Relaxed structures: FeCo2Ga

Biaxial strain was applied to FeCo2Ga in the (001) plane. Positive strain is tensile. The atoms and the rest of the lattice relaxed, so that the only stress is the imposed one.

FeCo2Ga (Fm-3m), spin-polarized, relaxed in mBEEF (VASP):
{"group": "Fm-3m", "cell": {"a": 5.657}, "sites": [["Co", "8c", 0.25, 0.25, 0.25], ["Fe", "4a", 0, 0, 0], ["Ga", "4b", 0, 0, 0.5]]}

FeCo2Ga (Fm-3m), -1.6% biaxial strain in the (001) plane, spin-polarized, relaxed in r2SCAN (VASP):
{"group": "I4/mmm", "cell": {"a": 3.944, "c": 5.785}, "sites": [["Co", "4d", 0, 0.5, 0.25], ["Fe", "2a", 0, 0, 0], ["Ga", "2b", 0, 0, 0.5]]}

FeCo2Ga (Fm-3m), -1.6% biaxial strain in the (001) plane, spin-polarized, relaxed in PBEsol (VASP):
{"group": "I4/mmm", "cell": {"a": 3.92, "c": 5.758}, "sites": [["Co", "4d", 0, 0.5, 0.25], ["Fe", "2a", 0, 0, 0], ["Ga", "2b", 0, 0, 0.5]]}

FeCo2Ga (Fm-3m), -1.6% biaxial strain in the (001) plane, spin-polarized, relaxed in mBEEF (VASP):
{"group": "I4/mmm", "cell": {"a": 3.936, "c": 5.764}, "sites": [["Co", "4d", 0, 0.5, 0.25], ["Fe", "2a", 0, 0, 0], ["Ga", "2b", 0, 0, 0.5]]}

FeCo2Ga (Fm-3m), -0.8% biaxial strain in the (001) plane, spin-polarized, relaxed in r2SCAN (VASP):
{"group": "I4/mmm", "cell": {"a": 3.976, "c": 5.724}, "sites": [["Co", "4d", 0, 0.5, 0.25], ["Fe", "2a", 0, 0, 0], ["Ga", "2b", 0, 0, 0.5]]}

FeCo2Ga (Fm-3m), -0.8% biaxial strain in the (001) plane, spin-polarized, relaxed in PBEsol (VASP):
{"group": "I4/mmm", "cell": {"a": 3.952, "c": 5.692}, "sites": [["Co", "4d", 0, 0.5, 0.25], ["Fe", "2a", 0, 0, 0], ["Ga", "2b", 0, 0, 0.5]]}

FeCo2Ga (Fm-3m), -0.8% biaxial strain in the (001) plane, spin-polarized, relaxed in mBEEF (VASP):
{"group": "I4/mmm", "cell": {"a": 3.968, "c": 5.703}, "sites": [["Co", "4d", 0, 0.5, 0.25], ["Fe", "2a", 0, 0, 0], ["Ga", "2b", 0, 0, 0.5]]}

FeCo2Ga (Fm-3m), +0.8% biaxial strain in the (001) plane, spin-polarized, relaxed in r2SCAN (VASP):
{"group": "I4/mmm", "cell": {"a": 4.04, "c": 5.62}, "sites": [["Co", "4d", 0, 0.5, 0.25], ["Fe", "2a", 0, 0, 0], ["Ga", "2b", 0, 0, 0.5]]}

FeCo2Ga (Fm-3m), +0.8% biaxial strain in the (001) plane, spin-polarized, relaxed in PBEsol (VASP):
{"group": "I4/mmm", "cell": {"a": 4.015, "c": 5.577}, "sites": [["Co", "4d", 0, 0.5, 0.25], ["Fe", "2a", 0, 0, 0], ["Ga", "2b", 0, 0, 0.5]]}

FeCo2Ga (Fm-3m), +0.8% biaxial strain in the (001) plane, spin-polarized, relaxed in mBEEF (VASP):
{"group": "I4/mmm", "cell": {"a": 4.032, "c": 5.614}, "sites": [["Co", "4d", 0, 0.5, 0.25], ["Fe", "2a", 0, 0, 0], ["Ga", "2b", 0, 0, 0.5]]}

FeCo2Ga (Fm-3m), +1.6% biaxial strain in the (001) plane, spin-polarized, relaxed in r2SCAN (VASP):
{"group": "I4/mmm", "cell": {"a": 4.072, "c": 5.571}, "sites": [["Co", "4d", 0, 0.5, 0.25], ["Fe", "2a", 0, 0, 0], ["Ga", "2b", 0, 0, 0.5]]}

FeCo2Ga (Fm-3m), +1.6% biaxial strain in the (001) plane, spin-polarized, relaxed in PBEsol (VASP):
{"group": "I4/mmm", "cell": {"a": 4.047, "c": 5.525}, "sites": [["Co", "4d", 0, 0.5, 0.25], ["Fe", "2a", 0, 0, 0], ["Ga", "2b", 0, 0, 0.5]]}

FeCo2Ga (Fm-3m), +1.6% biaxial strain in the (001) plane, spin-polarized, relaxed in mBEEF (VASP):
{"group": "I4/mmm", "cell": {"a": 4.064, "c": 5.568}, "sites": [["Co", "4d", 0, 0.5, 0.25], ["Fe", "2a", 0, 0, 0], ["Ga", "2b", 0, 0, 0.5]]}

FeCo2Ga (Fm-3m), +1.6% biaxial strain in the (001) plane, other dimensions held, spin-polarized, relaxed in r2SCAN (VASP):
{"group": "I4/mmm", "cell": {"a": 4.072, "c": 5.669}, "sites": [["Co", "4d", 0, 0.5, 0.25], ["Fe", "2a", 0, 0, 0], ["Ga", "2b", 0, 0, 0.5]]}

FeCo2Ga (Fm-3m), +1.6% biaxial strain in the (001) plane, other dimensions held, spin-polarized, relaxed in PBEsol (VASP):
{"group": "I4/mmm", "cell": {"a": 4.047, "c": 5.634}, "sites": [["Co", "4d", 0, 0.5, 0.25], ["Fe", "2a", 0, 0, 0], ["Ga", "2b", 0, 0, 0.5]]}

FeCo2Ga (Fm-3m), +1.6% biaxial strain in the (001) plane, other dimensions held, spin-polarized, relaxed in mBEEF (VASP):
{"group": "I4/mmm", "cell": {"a": 4.064, "c": 5.657}, "sites": [["Co", "4d", 0, 0.5, 0.25], ["Fe", "2a", 0, 0, 0], ["Ga", "2b", 0, 0, 0.5]]}
